Crystal record: Ta3VW2C3 (P3m1)

This crystal was derived from Ta3NbW2C3 (P3m1; itself made from Ta2C by substitution) by replacing Nb by V.

The geometry is from r2SCAN (our DFT code, 500 eV cutoff) under symmetry constraints. Values from the hybrid HSE06 (our DFT code) follow a separate relaxation.

Computing times, on virtual CPUs of a shared AMD EPYC server
Method | k-points | One run
r2SCAN (our DFT code) | 12×12×2 | 59 s on 1 CPU
r2SCAN+rVV10 (VASP) | 12×12×2 | not given
TM (VASP) | 12×12×2 | not given
HSE06 (our DFT code) | 11×11×2 | 66 s on 4 CPUs
HISS (our DFT code) | 11×11×2 | 76 s on 4 CPUs
PBEsol+DMFT (w2dynamics) | 14×14×4 | not given
One run is the wall time to compute the 9-atom cell from scratch, at fixed geometry with those k-points, plus any analysis of its bands, orbitals and charges, which differs between methods. DMFT's k-points and times are for primitive cells, which can have fewer atoms, and one run covers its bands and all the iterations of its loop.

The formation energy's elemental references include diamond-cubic C. The resistivity is only the part that phonons cause in a perfect, ordered crystal, by the Boltzmann equation with harmonic phonons and no thermal expansion. In tests, half of 74 compounds measured 1.1 to 2 times r2SCAN's value, or 1.2 to 2.1 times PBEsol's, in part from their defects. A quarter measured more, carbides often several times as much, and a few about a third less than was computed. Spin-orbit coupling is left out, and can matter with Ta or W: in tests with Ta, W, Re, Ir and Pt, leaving it out put the resistivity 4 to 36% low. The mean over directions is the inverse of the mean conductivity, and is near a polycrystal's value. HSE06 tends to make a metal's bands too wide and its moments too large, so a GGA is often nearer to measurement.

{"space_group": "P3m1 (No. 156)", "abc_angstrom": [3.064, 3.064, 14.248], "angles": [90, 90, 120], "sites": [["C", "1b", 0.3333, 0.6667, 0.0016], ["C", "1b", 0.3333, 0.6667, 0.3285], ["C", "1b", 0.3333, 0.6667, 0.6652], ["V", "1a", 0, 0, 0.2538], ["Ta", "1c", 0.6667, 0.3333, 0.0898], ["Ta", "1c", 0.6667, 0.3333, 0.4177], ["Ta", "1a", 0, 0, 0.913], ["W", "1a", 0, 0, 0.5822], ["W", "1c", 0.6667, 0.3333, 0.7482]]}

Method | Formation energy (eV/atom) | Volume per atom (Å³) | Resistivity from phonons at 300 K (mean over directions), in μΩ cm
r2SCAN | −0.457 | 12.87 | 23.9
HSE06 | −0.484 | 12.74 | n/a

It has no band gap in r2SCAN, and the states at the Fermi level are mainly Ta d, W d and V d. It has none in HSE06 or HISS either. Dynamical mean-field theory (PBEsol+DMFT in w2dynamics; U = 4.9 eV and J = 0.64 eV on V d) describes the paramagnet at 600 K. Such results depend on U and J. The paramagnet is a Fermi liquid. It has a mass enhancement of 1.1 and no large unscreened d moment.

At 0 K, r2SCAN finds no imaginary vibration in a supercell of 450 atoms.